Relaxed structures: Si4Ge3Sn

The amount of Al in Si4Ge3Sn was varied, by putting it in place of one Si atom (next to 4 Si) in cells of 32 and 8 atoms. In each cell the atoms and the lattice relaxed.

Si4Ge3Sn (P3m1), relaxed in rev-vdW-DF2 (VASP):
{"group": "P3m1", "cell": {"a": 4.015, "c": 13.312}, "sites": [["Ge", "1b", "1/3", "2/3", 0.1639], ["Ge", "1b", "1/3", "2/3", 0.3529], ["Ge", "1c", "2/3", "1/3", 0.8254], ["Si", "1a", 0, 0, 0.1048], ["Si", "1a", 0, 0, 0.4118], ["Si", "1a", 0, 0, 0.5889], ["Si", "1c", "2/3", "1/3", 0.6431], ["Sn", "1a", 0, 0, 0.9092]]}

Si4Ge3Sn (P3m1), relaxed in SCAN (VASP):
{"group": "P3m1", "cell": {"a": 3.983, "c": 13.181}, "sites": [["Ge", "1b", "1/3", "2/3", 0.1639], ["Ge", "1b", "1/3", "2/3", 0.3523], ["Ge", "1c", "2/3", "1/3", 0.8261], ["Si", "1a", 0, 0, 0.105], ["Si", "1a", 0, 0, 0.4113], ["Si", "1a", 0, 0, 0.5892], ["Si", "1c", "2/3", "1/3", 0.6438], ["Sn", "1a", 0, 0, 0.9083]]}

Al substituting for Si (next to 4 Si) in Si4Ge3Sn (P3m1), 6.25% Al, relaxed in r2SCAN (VASP):
{"group": "P3m1", "cell": {"a": 7.971, "c": 13.267}, "sites": [["Al", "1a", 0, 0, 0.5901], ["Ge", "1b", "1/3", "2/3", 0.825], ["Ge", "1c", "2/3", "1/3", 0.1648], ["Ge", "1c", "2/3", "1/3", 0.3528], ["Ge", "3d", 0.1663, 0.3326, 0.351], ["Ge", "3d", 0.1672, 0.3344, 0.1639], ["Ge", "3d", 0.337, 0.1685, 0.824], ["Si", "1a", 0, 0, 0.1047], ["Si", "1a", 0, 0, 0.4079], ["Si", "1b", "1/3", "2/3", 0.6434], ["Si", "3d", 0.0002, 0.5001, 0.1054], ["Si", "3d", 0.0007, 0.5004, 0.4114], ["Si", "3d", 0.3386, 0.1693, 0.6441], ["Si", "3d", 0.5015, 0.0031, 0.59], ["Sn", "1a", 0, 0, 0.9085], ["Sn", "3d", 0.0002, 0.5001, 0.911]]}

Al substituting for Si (next to 4 Si) in Si4Ge3Sn (P3m1), 6.25% Al, relaxed in PBEsol (GPAW):
{"group": "P3m1", "cell": {"a": 7.972, "c": 13.259}, "sites": [["Al", "1a", 0, 0, 0.5907], ["Ge", "1b", "1/3", "2/3", 0.8253], ["Ge", "1c", "2/3", "1/3", 0.1649], ["Ge", "1c", "2/3", "1/3", 0.3531], ["Ge", "3d", 0.1663, 0.3325, 0.3511], ["Ge", "3d", 0.1672, 0.3343, 0.1638], ["Ge", "3d", 0.3371, 0.1686, 0.8241], ["Si", "1a", 0, 0, 0.1043], ["Si", "1a", 0, 0, 0.4082], ["Si", "1b", "1/3", "2/3", 0.643], ["Si", "3d", 0.0001, 0.5, 0.1051], ["Si", "3d", 0.0009, 0.5004, 0.4116], ["Si", "3d", 0.3386, 0.1693, 0.6435], ["Si", "3d", 0.5015, 0.003, 0.5902], ["Sn", "1a", 0, 0, 0.9085], ["Sn", "3d", 0.0001, 0.5, 0.9113]]}

Al substituting for Si (next to 4 Si) in Si4Ge3Sn (P3m1), 6.25% Al, relaxed in rev-vdW-DF2 (VASP):
{"group": "P3m1", "cell": {"a": 8.029, "c": 13.396}, "sites": [["Al", "1a", 0, 0, 0.5905], ["Ge", "1b", "1/3", "2/3", 0.8241], ["Ge", "1c", "2/3", "1/3", 0.1652], ["Ge", "1c", "2/3", "1/3", 0.3539], ["Ge", "3d", 0.1662, 0.3323, 0.3519], ["Ge", "3d", 0.1671, 0.3343, 0.1642], ["Ge", "3d", 0.3373, 0.1687, 0.8229], ["Si", "1a", 0, 0, 0.1044], ["Si", "1a", 0, 0, 0.4094], ["Si", "1b", "1/3", "2/3", 0.6421], ["Si", "3d", 0.0001, 0.5001, 0.1053], ["Si", "3d", 0.0009, 0.5005, 0.4125], ["Si", "3d", 0.3381, 0.169, 0.6425], ["Si", "3d", 0.5017, 0.0033, 0.5899], ["Sn", "1a", 0, 0, 0.9086], ["Sn", "3d", 0.0001, 0.5, 0.9114]]}

Al substituting for Si (next to 4 Si) in Si4Ge3Sn (P3m1), 6.25% Al, relaxed in SCAN (VASP):
{"group": "P3m1", "cell": {"a": 7.962, "c": 13.278}, "sites": [["Al", "1a", 0, 0, 0.5896], ["Ge", "1b", "1/3", "2/3", 0.8246], ["Ge", "1c", "2/3", "1/3", 0.1655], ["Ge", "1c", "2/3", "1/3", 0.3534], ["Ge", "3d", 0.1663, 0.3327, 0.3512], ["Ge", "3d", 0.1672, 0.3344, 0.1643], ["Ge", "3d", 0.337, 0.1685, 0.8231], ["Si", "1a", 0, 0, 0.1052], ["Si", "1a", 0, 0, 0.408], ["Si", "1b", "1/3", "2/3", 0.6429], ["Si", "3d", 0, 0.5, 0.1059], ["Si", "3d", 0.0009, 0.5004, 0.4119], ["Si", "3d", 0.3385, 0.1692, 0.643], ["Si", "3d", 0.5016, 0.0033, 0.5901], ["Sn", "1a", 0, 0, 0.9086], ["Sn", "3d", 0.5001, 0.0002, 0.9112]]}

Al substituting for Si (next to 4 Si) in Si4Ge3Sn (P3m1), 6.25% Al, relaxed in LDA (CP2K):
{"group": "P3m1", "cell": {"a": 7.876, "c": 13.079}, "sites": [["Al", "1a", 0, 0, 0.5904], ["Ge", "1b", "1/3", "2/3", 0.8265], ["Ge", "1c", "2/3", "1/3", 0.1644], ["Ge", "1c", "2/3", "1/3", 0.3524], ["Ge", "3d", 0.1663, 0.3325, 0.3504], ["Ge", "3d", 0.1672, 0.3344, 0.1635], ["Ge", "3d", 0.3369, 0.1685, 0.8255], ["Si", "1a", 0, 0, 0.1042], ["Si", "1a", 0, 0, 0.4075], ["Si", "1b", "1/3", "2/3", 0.644], ["Si", "3d", 0.0002, 0.5001, 0.1048], ["Si", "3d", 0.0008, 0.5004, 0.4109], ["Si", "3d", 0.3382, 0.1691, 0.6448], ["Si", "3d", 0.5015, 0.0031, 0.5904], ["Sn", "1a", 0, 0, 0.9083], ["Sn", "3d", 0.0002, 0.5001, 0.9106]]}

Al substituting for Si (next to 4 Si) in Si4Ge3Sn (P3m1), 25% Al, relaxed in r2SCAN (VASP):
8
Lattice="4.0021 0 0 -2.001 3.4659 0 0 0 13.5138" pbc="T T T"
Si 0 0 1.422
Ge 0 2.311 2.195
Ge 0 2.311 4.692
Si 0 0 5.47
Al 0 0 7.939
Si 2.001 1.155 8.825
Ge 2.001 1.155 11.166
Sn 0 0 12.347

Al substituting for Si (next to 4 Si) in Si4Ge3Sn (P3m1), 25% Al, relaxed in PBEsol (GPAW):
8
Lattice="3.998 0 0 -1.999 3.4624 0 0 0 13.5198" pbc="T T T"
Si 0 0 1.421
Ge 0 2.308 2.198
Ge 0 2.308 4.692
Si 0 0 5.473
Al 0 0 7.941
Si 1.999 1.154 8.82
Ge 1.999 1.154 11.174
Sn 0 0 12.361

Al substituting for Si (next to 4 Si) in Si4Ge3Sn (P3m1), 25% Al, relaxed in rev-vdW-DF2 (VASP):
8
Lattice="4.033 0 0 -2.0165 3.4926 0 0 0 13.6281" pbc="T T T"
Si 0 0 1.435
Ge 0 2.328 2.222
Ge 0 2.328 4.75
Si 0 0 5.54
Al 0 0 8.018
Si 2.016 1.164 8.859
Ge 2.016 1.164 11.232
Sn 0 0 12.456

Al substituting for Si (next to 4 Si) in Si4Ge3Sn (P3m1), 25% Al, relaxed in SCAN (VASP):
8
Lattice="3.9978 0 0 -1.9989 3.4622 0 0 0 13.526" pbc="T T T"
Si 0 0 1.436
Ge 0 2.308 2.207
Ge 0 2.308 4.701
Si 0 0 5.475
Al 0 0 7.942
Si 1.999 1.154 8.813
Ge 1.999 1.154 11.165
Sn 0 0 12.367

Al substituting for Si (next to 4 Si) in Si4Ge3Sn (P3m1), 25% Al, relaxed in LDA (CP2K):
8
Lattice="3.9492 0 0 -1.9746 3.4201 0 0 0 13.3475" pbc="T T T"
Si 0 0 1.396
Ge 0 2.28 2.163
Ge 0 2.28 4.618
Si 0 0 5.394
Al 0 0 7.835
Si 1.975 1.14 8.732
Ge 1.975 1.14 11.056
Sn 0 0 12.197
